Relaxed structures: Hf2SnS6

Sheets with different numbers of (0001) layers were taken from layered Hf2SnS6, stacked as in the bulk. Each sheet stands free in vacuum, and its atoms and in-plane lattice relaxed.

Hf2SnS6 (P-31m), relaxed in rVV10 (our DFT code):
{"group": "P-31m", "cell": {"a": 6.407, "c": 5.895}, "sites": [["Hf", "2c", "1/3", "2/3", 0], ["S", "6k", 0, 0.3385, 0.2496], ["Sn", "1a", 0, 0, 0]]}

Hf2SnS6 (P-31m), relaxed in r2SCAN+D3(BJ) (our DFT code):
{"group": "P-31m", "cell": {"a": 6.318, "c": 5.941}, "sites": [["Hf", "2c", "1/3", "2/3", 0], ["S", "6k", 0, 0.3355, 0.2438], ["Sn", "1a", 0, 0, 0]]}

A sheet of Hf2SnS6 (P-31m), 1 layer, relaxed in HSE06+D3 (VASP):
9
Lattice="6.2994 0 0 -3.1497 5.4555 0 0 0 15.9431" pbc="T T F"
S 2.111 0 6.525
S -1.056 1.828 6.525
S 2.094 3.627 6.525
Sn 0 0 7.972
Hf 3.15 1.818 7.972
Hf 0 3.637 7.972
S 4.188 0 9.419
S 1.056 1.828 9.419
S -2.094 3.627 9.419

A sheet of Hf2SnS6 (P-31m), 1 layer, relaxed in rVV10 (our DFT code):
9
Lattice="6.4044 0 0 -3.2022 5.5464 0 0 0 15.9431" pbc="T T F"
S 2.164 0 6.5
S -1.082 1.874 6.5
S 2.12 3.672 6.5
Sn 0 0 7.972
Hf 3.202 1.849 7.972
Hf 0 3.698 7.972
S 4.241 0 9.443
S 1.082 1.874 9.443
S -2.12 3.672 9.443

A sheet of Hf2SnS6 (P-31m), 1 layer, relaxed in r2SCAN+D3(BJ) (our DFT code):
9
Lattice="6.3257 0 0 -3.1629 5.4782 0 0 0 15.9431" pbc="T T F"
S 2.12 0 6.522
S -1.06 1.836 6.522
S 2.103 3.642 6.522
Sn 0 0 7.972
Hf 3.163 1.826 7.972
Hf 0 3.652 7.972
S 4.205 0 9.421
S 1.06 1.836 9.421
S -2.103 3.642 9.421

A sheet of Hf2SnS6 (P-31m), 2 layers, relaxed in HSE06+D3 (VASP):
18
Lattice="6.2968 0 0 -3.1484 5.4532 0 0 0 21.8385" pbc="T T F"
S 2.11 0 6.401
S -1.055 1.827 6.401
S 2.093 3.626 6.401
Sn 0 0 7.847
Hf 3.148 1.818 7.849
Hf 0 3.635 7.849
S 4.186 0 9.293
S 1.056 1.828 9.293
S -2.093 3.625 9.293
S 2.111 0 12.545
S -1.056 1.828 12.545
S 2.093 3.625 12.545
Sn 0 0 13.991
Hf 3.148 1.818 13.99
Hf 0 3.635 13.99
S 4.187 0 15.437
S 1.055 1.827 15.437
S -2.093 3.626 15.437

A sheet of Hf2SnS6 (P-31m), 2 layers, relaxed in rVV10 (our DFT code):
18
Lattice="6.4052 0 0 -3.2026 5.5471 0 0 0 21.8385" pbc="T T F"
S 2.163 0 6.491
S -1.081 1.873 6.491
S 2.121 3.674 6.491
Sn 0 0 7.961
Hf 3.203 1.849 7.963
Hf 0 3.698 7.963
S 4.236 0 9.434
S 1.085 1.878 9.434
S -2.118 3.669 9.434
S 2.169 0 12.405
S -1.085 1.878 12.405
S 2.118 3.669 12.405
Sn 0 0 13.878
Hf 3.203 1.849 13.876
Hf 0 3.698 13.876
S 4.243 0 15.348
S 1.081 1.873 15.348
S -2.121 3.674 15.348

A sheet of Hf2SnS6 (P-31m), 2 layers, relaxed in r2SCAN+D3(BJ) (our DFT code):
18
Lattice="6.322 0 0 -3.161 5.475 0 0 0 21.8385" pbc="T T F"
S 2.119 0 6.492
S -1.059 1.835 6.492
S 2.102 3.64 6.492
Sn 0 0 7.938
Hf 3.161 1.825 7.944
Hf 0 3.65 7.944
S 4.201 0 9.39
S 1.061 1.837 9.39
S -2.1 3.638 9.39
S 2.121 0 12.449
S -1.061 1.837 12.449
S 2.1 3.638 12.449
Sn 0 0 13.901
Hf 3.161 1.825 13.895
Hf 0 3.65 13.895
S 4.203 0 15.346
S 1.059 1.835 15.346
S -2.102 3.64 15.346

A sheet of Hf2SnS6 (P-31m), 3 layers, relaxed in HSE06+D3 (VASP):
27
Lattice="6.296 0 0 -3.148 5.4525 0 0 0 27.7339" pbc="T T F"
S 2.11 0 6.283
S -1.055 1.827 6.283
S 2.093 3.625 6.283
Sn 0 0 7.727
Hf 3.148 1.818 7.733
Hf 0 3.635 7.733
S 4.186 0 9.176
S 1.055 1.828 9.176
S -2.093 3.625 9.176
S 2.111 0 12.422
S -1.055 1.828 12.422
S 2.093 3.625 12.422
Sn 0 0 13.867
Hf 3.148 1.818 13.867
Hf 0 3.635 13.867
S 4.185 0 15.312
S 1.055 1.828 15.312
S -2.093 3.625 15.312
S 2.11 0 18.558
S -1.055 1.828 18.558
S 2.093 3.625 18.558
Sn 0 0 20.007
Hf 3.148 1.818 20.001
Hf 0 3.635 20.001
S 4.186 0 21.451
S 1.055 1.827 21.451
S -2.093 3.625 21.451

A sheet of Hf2SnS6 (P-31m), 3 layers, relaxed in rVV10 (our DFT code):
27
Lattice="6.407 0 0 -3.2035 5.5486 0 0 0 27.7339" pbc="T T F"
S 2.163 0 6.504
S -1.082 1.874 6.504
S 2.122 3.675 6.504
Sn 0 0 7.974
Hf 3.203 1.85 7.976
Hf 0 3.699 7.976
S 4.237 0 9.447
S 1.085 1.88 9.447
S -2.118 3.669 9.447
S 2.169 0 12.396
S -1.084 1.878 12.396
S 2.119 3.671 12.396
Sn 0 0 13.867
Hf 3.203 1.85 13.867
Hf 0 3.699 13.867
S 4.238 0 15.338
S 1.084 1.878 15.338
S -2.119 3.671 15.338
S 2.17 0 18.287
S -1.085 1.88 18.287
S 2.118 3.669 18.287
Sn 0 0 19.76
Hf 3.203 1.85 19.758
Hf 0 3.699 19.758
S 4.244 0 21.23
S 1.082 1.874 21.23
S -2.122 3.675 21.23

A sheet of Hf2SnS6 (P-31m), 3 layers, relaxed in r2SCAN+D3(BJ) (our DFT code):
27
Lattice="6.3204 0 0 -3.1602 5.4737 0 0 0 27.7339" pbc="T T F"
S 2.119 0 6.478
S -1.059 1.835 6.478
S 2.101 3.639 6.478
Sn 0 0 7.923
Hf 3.16 1.825 7.931
Hf 0 3.649 7.931
S 4.2 0 9.376
S 1.06 1.836 9.376
S -2.1 3.638 9.376
S 2.12 0 12.42
S -1.06 1.836 12.42
S 2.1 3.637 12.42
Sn 0 0 13.867
Hf 3.16 1.825 13.867
Hf 0 3.649 13.867
S 4.2 0 15.314
S 1.06 1.836 15.314
S -2.1 3.637 15.314
S 2.12 0 18.358
S -1.06 1.836 18.358
S 2.1 3.638 18.358
Sn 0 0 19.811
Hf 3.16 1.825 19.803
Hf 0 3.649 19.803
S 4.202 0 21.256
S 1.059 1.835 21.256
S -2.101 3.639 21.256
